Relaxed structures: Sb

Biaxial strain was applied to pure Sb in the (10-10) plane. Positive strain is tensile. The atoms and the rest of the lattice relaxed, so that the only stress is the imposed one.

Sb (R-3m), relaxed in PBE+D4 (VASP):
{"group": "R-3m", "cell": {"a": 4.323, "c": 11.007}, "sites": [["Sb", "6c", 0, 0, 0.2632]]}

Sb (R-3m), -0.75% biaxial strain in the (10-10) plane, relaxed in PBEsol (our DFT code):
{"group": "C2/m", "cell": {"a": 7.53, "b": 4.288, "c": 4.456, "beta": 124.74}, "sites": [["Sb", "4i", 0.2369, 0.5, 0.2089]]}

Sb (R-3m), -1.5% biaxial strain in the (10-10) plane, relaxed in PBEsol (our DFT code):
{"group": "C2/m", "cell": {"a": 7.577, "b": 4.255, "c": 4.459, "beta": 125.43}, "sites": [["Sb", "4i", 0.2385, 0.5, 0.2107]]}

Sb (R-3m), -2.25% biaxial strain in the (10-10) plane, relaxed in PBE+D4 (VASP):
{"group": "C2/m", "cell": {"a": 7.549, "b": 4.226, "c": 4.452, "beta": 125.44}, "sites": [["Sb", "4i", 0.2425, 0.5, 0.2689]]}

Sb (R-3m), -2.25% biaxial strain in the (10-10) plane, relaxed in r2SCAN (our DFT code):
{"group": "C2/m", "cell": {"a": 7.652, "b": 4.244, "c": 4.617, "beta": 125.02}, "sites": [["Sb", "4i", 0.2359, 0.5, 0.1992]]}

Sb (R-3m), -2.25% biaxial strain in the (10-10) plane, other dimensions held, relaxed in PBEsol (our DFT code):
{"group": "C2/m", "cell": {"a": 7.483, "b": 4.223, "c": 4.385, "beta": 124.67}, "sites": [["Sb", "4i", 0.2378, 0.5, 0.2143]]}
